Relaxed structures: AgCu2AuSn2

Biaxial strain was applied to AgCu2AuSn2 in the (100) plane. Positive strain is tensile. The atoms and the rest of the lattice relaxed, so that the only stress is the imposed one.

AgCu2AuSn2 (I4mm), relaxed in PBE (GPAW):
{"group": "I4mm", "cell": {"a": 4.205, "c": 12.822}, "sites": [["Ag", "2a", 0, 0, 0.1311], ["Au", "2a", 0, 0, 0.8686], ["Cu", "4b", 0, 0.5, 0.0008], ["Sn", "2a", 0, 0, 0.3491], ["Sn", "2a", 0, 0, 0.6496]]}

AgCu2AuSn2 (I4mm), -1% biaxial strain in the (100) plane, relaxed in PBE (GPAW):
{"group": "Imm2", "cell": {"a": 4.163, "b": 4.249, "c": 12.693}, "sites": [["Ag", "2a", 0, 0, 0.8689], ["Au", "2a", 0, 0, 0.1315], ["Cu", "2b", 0, 0.5, 0.4991], ["Cu", "2b", 0, 0.5, 0.9991], ["Sn", "2a", 0, 0, 0.3508], ["Sn", "2a", 0, 0, 0.6505]]}

AgCu2AuSn2 (I4mm), +1% biaxial strain in the (100) plane, relaxed in PBE (GPAW):
{"group": "Imm2", "cell": {"a": 4.157, "b": 4.247, "c": 12.949}, "sites": [["Ag", "2a", 0, 0, 0.1312], ["Au", "2a", 0, 0, 0.8686], ["Cu", "2b", 0, 0.5, 0.0008], ["Cu", "2b", 0, 0.5, 0.5008], ["Sn", "2a", 0, 0, 0.3487], ["Sn", "2a", 0, 0, 0.65]]}

AgCu2AuSn2 (I4mm), +2% biaxial strain in the (100) plane, relaxed in PBE (GPAW):
{"group": "Imm2", "cell": {"a": 4.103, "b": 4.289, "c": 13.077}, "sites": [["Ag", "2b", 0, 0.5, 0.1313], ["Au", "2b", 0, 0.5, 0.8685], ["Cu", "2a", 0, 0, 0.0008], ["Cu", "2a", 0, 0, 0.5007], ["Sn", "2b", 0, 0.5, 0.3479], ["Sn", "2b", 0, 0.5, 0.6507]]}

AgCu2AuSn2 (I4mm), +2% biaxial strain in the (100) plane, other dimensions held, relaxed in PBE (GPAW):
{"group": "Imm2", "cell": {"a": 4.205, "b": 4.289, "c": 13.077}, "sites": [["Ag", "2b", 0, 0.5, 0.1303], ["Au", "2b", 0, 0.5, 0.8697], ["Cu", "2a", 0, 0, 0.0007], ["Cu", "2a", 0, 0, 0.5006], ["Sn", "2b", 0, 0.5, 0.3491], ["Sn", "2b", 0, 0.5, 0.6496]]}
